Relaxed structures: PdSbSe

In PdSbSe, a fraction x of the Se atoms was replaced by Te. Every composition used one cell of 12 atoms with 4 of these sites, and the atoms and the lattice relaxed.

Pd4Sb4TeSe3 (R3), relaxed in PBEsol (VASP):
{"group": "R3", "cell": {"a": 9.04, "c": 10.968}, "sites": [["Pd", "3a", 0, 0, 0.7554], ["Pd", "9b", 0.0016, 0.4966, 0.749], ["Sb", "3a", 0, 0, 0.1154], ["Sb", "9b", 0.0021, 0.7512, 0.6262], ["Se", "9b", 0.0863, 0.4125, 0.5432], ["Te", "3a", 0, 0, 0.374]]}

Pd2Sb2TeSe (P21), relaxed in PBEsol (VASP):
{"group": "P2_1", "cell": {"a": 6.425, "b": 6.432, "c": 6.428, "beta": 90.5}, "sites": [["Pd", "2a", 0.0034, 0.7503, 0.7539], ["Pd", "2a", 0.4992, 0.2479, 0.7558], ["Sb", "2a", 0.133, 0.3806, 0.8825], ["Sb", "2a", 0.3783, 0.1255, 0.3714], ["Se", "2a", 0.3795, 0.8706, 0.87], ["Te", "2a", 0.1251, 0.6251, 0.3759]]}

Pd4Sb4Te3Se (R3), relaxed in PBEsol (VASP):
{"group": "R3", "cell": {"a": 9.153, "c": 11.255}, "sites": [["Pd", "3a", 0, 0, 0.2475], ["Pd", "9b", 0.1663, 0.8296, 0.5836], ["Sb", "3a", 0, 0, 0.6287], ["Sb", "9b", 0.087, 0.6738, 0.7925], ["Se", "3a", 0, 0, 0.871], ["Te", "9b", 0.002, 0.2509, 0.3748]]}

PdSbTe (P213), relaxed in r2SCAN (VASP):
{"group": "P2_13", "cell": {"a": 6.609}, "sites": [["Pd", "4a", 0.2453, 0.7547, 0.2547], ["Sb", "4a", 0.1239, 0.1239, 0.1239], ["Te", "4a", 0.1246, 0.6246, 0.8754]]}

PdSbTe (P213), relaxed in PBEsol (VASP):
{"group": "P2_13", "cell": {"a": 6.53}, "sites": [["Pd", "4a", 0.2472, 0.7528, 0.2528], ["Sb", "4a", 0.1215, 0.1215, 0.1215], ["Te", "4a", 0.1226, 0.6226, 0.8774]]}
